CdAl2GeO6 (P-3m1)

This crystal was derived from ZnGa2GeO6 (P-3m1; itself made from InGaO3 by substitution) by replacing Ga by Al, then replacing Zn by Cd.

Method
r2SCAN+D3(BJ): meta-GGA DFT (VASP), gave the structure
HSE06+D3(BJ): hybrid DFT (VASP), at the r2SCAN+D3(BJ) geometry
rev-vdW-DF2: plane-wave DFT (VASP), relaxed for itself

Computing times, on virtual CPUs of a shared Intel Xeon server
Method | k-points | One run
r2SCAN+D3(BJ) (VASP) | 11×11×2 | not given
rev-vdW-DF2 (VASP) | 11×11×2 | not given
MS2 (GPAW) | 11×11×2 | 6.8 min on 4 CPUs
HSE06+D3(BJ) (VASP) | 6×6×1 | not given
HSE12s (VASP) | 6×6×1 | not given
RPA@r2SCAN (VASP) | n/a | not given
One run is the wall time to compute the 10-atom cell from scratch, at fixed geometry with those k-points, plus any analysis of its bands, orbitals and charges, which differs between methods. The RPA's time for a cell covers about twenty starts of its program, on the primitive cell and several k-meshes, which count as one run.

Optical values are for the mean permittivity over polarisations, from direct transitions, broadened by 0.1 eV or more, and lack excitons, local fields and phonons. They have a k-mesh of their own (16×16×4), which can leave them a few per cent off. In tests on transparent crystals, the index at 589 nm was typically 11% too high in PBEsol and 6% too high in r2SCAN. In tests on known crystals, the index and extinction at 193 nm were typically 0.1 off, and at times 0.6.

Structure
The crystal is trigonal (P-3m1). Its primitive cell in POSCAR format:
CdAl2GeO6
1.0
3.0109 0 0
-1.5054 2.6075 0
0 0 14.0797
O Cd Al Ge
6 1 2 1
Direct
0.3333 0.6667 0.3987
0.6667 0.3333 0.9357
0.6667 0.3333 0.6013
0.3333 0.6667 0.0643
0 0 0.2394
0 0 0.7606
0 0 0.5
0.6667 0.3333 0.7213
0.3333 0.6667 0.2787
0 0 0

Al has 4 O at 1.69 to 1.82 Å; Cd has 6 O at 2.25 Å; Ge has 6 O at 1.96 Å.

Properties
Property | r2SCAN+D3(BJ) | HSE06+D3(BJ) | rev-vdW-DF2
Band gap (eV) | 0.00 | 0.41 | 0.00
Formation energy (eV/atom) | −2.274 | n/a | −2.186
Volume per atom (Å³) | 11.05 | n/a | 11.33
Reflectance at 589 nm (%) | 8.3 | n/a | 10.7
Refractive index at 589 nm | 1.81 | n/a | 1.97
Extinction coefficient at 193 nm | 0.39 | n/a | 0.53

It has no band gap in r2SCAN+D3(BJ).

Stability
At 0 K, the machine-learned potential MACE-MPA-0+D3(BJ) finds no imaginary vibration in a supercell of 40 atoms. The RPA's numerical error is about 5 meV per atom in a crystal with a clear gap and 15 in one without, or at times three times that, so it doesn't resolve smaller differences. In RPA@r2SCAN (VASP), at the r2SCAN+D3(BJ) geometry, this crystal's formation energy from the elements is −2.254 eV/atom.